Relaxed structures: RuAl

A uniaxial stress strained RuAl along [001]. Positive strain is tensile. The atoms and the rest of the lattice relaxed, so that the only stress is the imposed one.

RuAl (Pm-3m), -1.5% uniaxial strain along [001], relaxed in PBEsol (VASP):
{"group": "P4/mmm", "cell": {"a": 2.991, "c": 2.932}, "sites": [["Al", "1a", 0, 0, 0], ["Ru", "1d", 0.5, 0.5, 0.5]]}

RuAl (Pm-3m), -3% uniaxial strain along [001], relaxed in PBEsol (VASP):
{"group": "P4/mmm", "cell": {"a": 3.006, "c": 2.887}, "sites": [["Al", "1a", 0, 0, 0], ["Ru", "1d", 0.5, 0.5, 0.5]]}

RuAl (Pm-3m), -4.5% uniaxial strain along [001], relaxed in PBEsol (VASP):
{"group": "P4/mmm", "cell": {"a": 3.021, "c": 2.842}, "sites": [["Al", "1a", 0, 0, 0], ["Ru", "1d", 0.5, 0.5, 0.5]]}

RuAl (Pm-3m), -4.5% uniaxial strain along [001], other dimensions held, relaxed in PBEsol (VASP):
{"group": "P4/mmm", "cell": {"a": 2.976, "c": 2.842}, "sites": [["Al", "1a", 0, 0, 0], ["Ru", "1d", 0.5, 0.5, 0.5]]}
